Computed properties of Mg3Cd3Zn4Sn2 (I4/mmm)

Mg3Cd3Zn4Sn2 was built from Mg3Zn2Sn (P4/mmm) by replacing 50% of the Mg by Cd in an ordered pattern.

The DFT code relaxed the cell in r2SCAN, with the DFT code's soft PAW datasets, plane waves to 500 eV, Gaussian smearing of 0.1 eV. A copy was also relaxed with the hybrid HSE06, PBEsol and the machine-learned potential PET-OMAD-S.

Computing times, on virtual CPUs of a shared Intel Xeon server
Method | k-points | One run
r2SCAN | 7×7×7 | 2.4 min on 1 CPU
PBEsol | 7×7×7 | 1.9 min on 1 CPU
r2SCAN+rVV10 | 7×7×7 | 1.9 min on 1 CPU
HSE06 | 7×7×7 | 85 s on 16 CPUs
HISS | 7×7×7 | 3.1 min on 16 CPUs
PET-OMAD-S | n/a | under 1 s on 1 CPU
One run is the wall time to compute the 12-atom cell from scratch, at fixed geometry with those k-points, plus any analysis of its bands, orbitals and charges, which differs between methods.

The cell's proportions changed by 24% as it relaxed. HSE06 tends to make a metal's bands too wide and its moments too large, so a GGA is often nearer to measurement. The density of states is a broadened average over interpolated bands, and can be 20% or more from the value at the Fermi level itself.

The crystal is tetragonal (I4/mmm). Its primitive cell in fractional coordinates:
a, b, c = 4.313, 4.313, 13.153 Å; α, β, γ = 99.44°, 99.44°, 90°
Cd 0 0 0
Cd 0.6455 0.6455 0.2909
Cd 0.3545 0.3545 0.7091
Mg 0.5 0.5 0
Mg 0.1554 0.1554 0.3108
Mg 0.8446 0.8446 0.6892
Zn 0.0757 0.5757 0.1514
Zn 0.5757 0.0757 0.1514
Zn 0.4243 0.9243 0.8486
Zn 0.9243 0.4243 0.8486
Sn 0.25 0.75 0.5
Sn 0.75 0.25 0.5

Method | Formation energy (eV/atom) | Volume per atom (Å³) | Bulk modulus (GPa) | Density of states within 0.4 eV of E_F (states/eV per atom)
r2SCAN | 0.027 | 19.83 | n/a | 0.32
HSE06 | 0.003 | 20.41 | n/a | 0.31
PBEsol | −0.019 | 19.47 | 58 | 0.34
PET-OMAD-S | −0.030 | 19.41 | 56 | n/a

It has no band gap in r2SCAN. It has none in HSE06 or HISS either.

At 0 K, r2SCAN finds it unstable, with imaginary vibration at the zone centre (down to 29i cm⁻¹). In r2SCAN it is unstable against its elements.